Relaxed structures: Nb2CN

Films of Nb2CN with (10-10) faces were cut to different thicknesses. Each has the bulk's composition, and bare surfaces. Indices refer to the conventional cell of the ordered crystal (R-3m). On the cubic axes of the simpler crystal in which C and N aren't told apart, (10-10) is of the type {211}. The in-plane lattice was held at the bulk's, and all atoms relaxed.

Nb2CN (R-3m), relaxed in LDA:
{"group": "R-3m", "cell": {"a": 3.113, "c": 15.245}, "sites": [["C", "3b", 0, 0, 0.5], ["N", "3a", 0, 0, 0], ["Nb", "6c", 0, 0, 0.2444]]}

The (10-10) surface of Nb2CN (R-3m), 3.6 Å film, relaxed in LDA:
16
Lattice="3.1128 0 0 0 15.245 0 0 0 15.6958" pbc="T T F"
Nb 1.556 8.027 6.736
C 0 2.315 6.769
N 0 9.575 6.813
Nb 1.556 0.852 6.915
N 1.556 5.987 6.893
C 1.556 13.642 7.034
Nb 1.556 3.911 7.293
Nb 1.556 11.48 7.387
Nb 0 13.929 8.309
Nb 0 6.253 8.403
C 0 11.767 8.662
N 0 4.176 8.802
Nb 0 9.311 8.781
N 1.556 0.588 8.883
C 1.556 7.849 8.927
Nb 0 2.137 8.96

The (10-10) surface of Nb2CN (R-3m), 4.5 Å film, relaxed in LDA:
20
Lattice="3.1128 0 0 0 15.245 0 0 0 16.5944" pbc="T T F"
N 1.556 5.29 6.52
Nb 1.556 1.163 6.71
C 1.556 12.603 6.763
Nb 1.556 9.006 6.855
Nb 0 6.309 7.174
C 0 2.456 7.272
Nb 0 13.737 7.346
N 0 10.098 7.645
Nb 1.556 3.805 8.08
N 1.556 0 8.297
C 1.556 7.623 8.297
Nb 1.556 11.44 8.514
N 0 5.147 8.949
Nb 0 1.508 9.248
C 0 12.789 9.322
Nb 0 8.936 9.42
Nb 1.556 6.239 9.739
C 1.556 2.642 9.831
Nb 1.556 14.082 9.885
N 1.556 9.956 10.074

The (10-10) surface of Nb2CN (R-3m), 5.4 Å film, relaxed in LDA:
24
Lattice="3.1128 0 0 0 15.245 0 0 0 17.493" pbc="T T F"
C 1.556 12.802 6.587
N 1.556 5.258 6.672
Nb 1.556 1.245 6.791
Nb 1.556 8.888 6.807
C 0 2.486 7.287
N 0 10.079 7.329
Nb 0 6.165 7.414
Nb 0 13.77 7.376
Nb 1.556 11.379 8.133
Nb 1.556 3.744 8.182
N 1.556 0.024 8.345
C 1.556 7.64 8.359
N 0 5.058 9.148
C 0 12.687 9.134
Nb 0 1.338 9.311
Nb 0 8.948 9.36
Nb 1.556 6.557 10.117
Nb 1.556 14.162 10.079
C 1.556 2.596 10.206
N 1.556 10.248 10.164
Nb 0 3.837 10.702
Nb 0 11.438 10.686
N 0 15.069 10.821
C 0 7.525 10.906
